Tetragonal Mo3NbN4 from first principles

This crystal was modelled from Ti3NbN4 (I4/mmm; itself made from TiN by substitution) by replacing Ti by Mo.

How was it computed?
Our DFT code relaxed the cell in r2SCAN, with our DFT code's soft PAW datasets, plane waves to 500 eV, Gaussian smearing of 0.1 eV. A copy was also relaxed with the hybrid HSE06 (our DFT code), PBEsol (our DFT code) and the machine-learned potential PET-OMAD-S.

Computing times, on virtual CPUs of a shared Intel Xeon server
Method | k-points | One run
r2SCAN (our DFT code) | 13×13×13 | 1.7 min on 1 CPU
r2SCAN (VASP) | 13×13×13 | not given
PBEsol (our DFT code) | 13×13×13 | 73 s on 1 CPU
mBEEF (VASP) | 13×13×13 | not given
r2SCAN+SOC (our DFT code) | 13×13×13 | 2.1 min on 2 CPUs
HISS (our DFT code) | 11×11×11 | 66 s on 12 CPUs
HSE06 (our DFT code) | 11×11×11 | 51 s on 12 CPUs
PET-OMAD-S | n/a | under 1 s on 1 CPU
One run is the wall time to compute the 8-atom cell from scratch, at fixed geometry with those k-points, plus any analysis of its bands, orbitals and charges, which differs between methods.

A machine-learned potential finds that this structure, once disturbed, distorts and gains at least 204 meV per atom. HSE06 tends to make a metal's bands too wide and its moments too large, so a GGA is often nearer to measurement. The density of states is a broadened average over interpolated bands, and can be 20% or more from the value at the Fermi level itself.

What does the calculation predict?
Property | r2SCAN | HSE06 | PBEsol | PET-OMAD-S
Formation energy (eV/atom) | −0.359 | −0.216 | −0.458 | −0.464
Volume per atom (Å³) | 10.26 | 10.02 | 10.04 | 10.06
Density of states at E_F (states/eV per atom) | 0.69 | 0.52 | 0.67 | n/a
Highest phonon at Γ (cm⁻¹) | n/a | n/a | 582 | 547

It has no band gap in r2SCAN, and the states at the Fermi level are mainly Mo d. It has none in HISS or HSE06 either.

What is known of its stability?
At 0 K, PBEsol finds it unstable, with imaginary vibration at the zone centre (down to 327i cm⁻¹).

Where are the atoms?
{"space_group": "I4/mmm (No. 139)", "abc_angstrom": [4.35, 4.35, 8.674], "angles": [90, 90, 90], "sites": [["N", "4e", 0, 0, 0.2479], ["N", "4c", 0, 0.5, 0], ["Mo", "2a", 0, 0, 0], ["Mo", "4d", 0, 0.5, 0.25], ["Nb", "2b", 0, 0, 0.5]]}